Relaxed structures: Pt3Ag

In Pt3Ag, one Pt atom in 24 was replaced by Al, Fe or Zn. All runs used one cell of 32 atoms, in which the atoms and the lattice relaxed.

Al substituting for Pt in Pt3Ag (Pm-3m), 1 in 24, relaxed in r2SCAN (VASP):
{"group": "P4/mmm", "cell": {"a": 7.959, "c": 7.889}, "sites": [["Ag", "4j", 0.2519, 0.2519, 0], ["Ag", "4k", 0.2483, 0.2483, 0.5], ["Al", "1a", 0, 0, 0], ["Pt", "1b", 0, 0, 0.5], ["Pt", "1c", 0.5, 0.5, 0], ["Pt", "1d", 0.5, 0.5, 0.5], ["Pt", "2e", 0, 0.5, 0.5], ["Pt", "2f", 0, 0.5, 0], ["Pt", "8s", 0, 0.2443, 0.2436], ["Pt", "8t", 0.2476, 0.5, 0.2515]]}

Al substituting for Pt in Pt3Ag (Pm-3m), 1 in 24, relaxed in PBEsol (VASP):
{"group": "P4/mmm", "cell": {"a": 7.888, "c": 7.836}, "sites": [["Ag", "4j", 0.2507, 0.2507, 0], ["Ag", "4k", 0.2489, 0.2489, 0.5], ["Al", "1a", 0, 0, 0], ["Pt", "1b", 0, 0, 0.5], ["Pt", "1c", 0.5, 0.5, 0], ["Pt", "1d", 0.5, 0.5, 0.5], ["Pt", "2e", 0, 0.5, 0.5], ["Pt", "2f", 0, 0.5, 0], ["Pt", "8s", 0, 0.2458, 0.2455], ["Pt", "8t", 0.2485, 0.5, 0.2508]]}

Fe substituting for Pt in Pt3Ag (Pm-3m), 1 in 24, spin-polarized, relaxed in r2SCAN (VASP):
{"group": "P4/mmm", "cell": {"a": 7.945, "c": 7.909}, "sites": [["Ag", "4j", 0.2505, 0.2505, 0], ["Ag", "4k", 0.2486, 0.2486, 0.5], ["Fe", "1a", 0, 0, 0], ["Pt", "1b", 0, 0, 0.5], ["Pt", "1c", 0.5, 0.5, 0], ["Pt", "1d", 0.5, 0.5, 0.5], ["Pt", "2e", 0, 0.5, 0.5], ["Pt", "2f", 0, 0.5, 0], ["Pt", "8s", 0, 0.2454, 0.2448], ["Pt", "8t", 0.2482, 0.5, 0.2509]]}

Fe substituting for Pt in Pt3Ag (Pm-3m), 1 in 24, spin-polarized, relaxed in PBEsol (VASP):
{"group": "P4/mmm", "cell": {"a": 7.873, "c": 7.844}, "sites": [["Ag", "4j", 0.249, 0.249, 0], ["Ag", "4k", 0.2491, 0.2491, 0.5], ["Fe", "1a", 0, 0, 0], ["Pt", "1b", 0, 0, 0.5], ["Pt", "1c", 0.5, 0.5, 0], ["Pt", "1d", 0.5, 0.5, 0.5], ["Pt", "2e", 0, 0.5, 0.5], ["Pt", "2f", 0, 0.5, 0], ["Pt", "8s", 0, 0.2464, 0.2462], ["Pt", "8t", 0.2489, 0.5, 0.2501]]}

Zn substituting for Pt in Pt3Ag (Pm-3m), 1 in 24, relaxed in r2SCAN (VASP):
{"group": "P4/mmm", "cell": {"a": 7.931, "c": 7.945}, "sites": [["Ag", "4j", 0.2476, 0.2476, 0], ["Ag", "4k", 0.2504, 0.2504, 0.5], ["Pt", "1b", 0, 0, 0.5], ["Pt", "1c", 0.5, 0.5, 0], ["Pt", "1d", 0.5, 0.5, 0.5], ["Pt", "2e", 0, 0.5, 0.5], ["Pt", "2f", 0, 0.5, 0], ["Pt", "8s", 0, 0.2469, 0.2494], ["Pt", "8t", 0.2488, 0.5, 0.2492], ["Zn", "1a", 0, 0, 0]]}

Zn substituting for Pt in Pt3Ag (Pm-3m), 1 in 24, relaxed in PBEsol (VASP):
{"group": "P4/mmm", "cell": {"a": 7.865, "c": 7.878}, "sites": [["Ag", "4j", 0.2472, 0.2472, 0], ["Ag", "4k", 0.2506, 0.2506, 0.5], ["Pt", "1b", 0, 0, 0.5], ["Pt", "1c", 0.5, 0.5, 0], ["Pt", "1d", 0.5, 0.5, 0.5], ["Pt", "2e", 0, 0.5, 0.5], ["Pt", "2f", 0, 0.5, 0], ["Pt", "8s", 0, 0.2479, 0.2501], ["Pt", "8t", 0.2494, 0.5, 0.2489], ["Zn", "1a", 0, 0, 0]]}
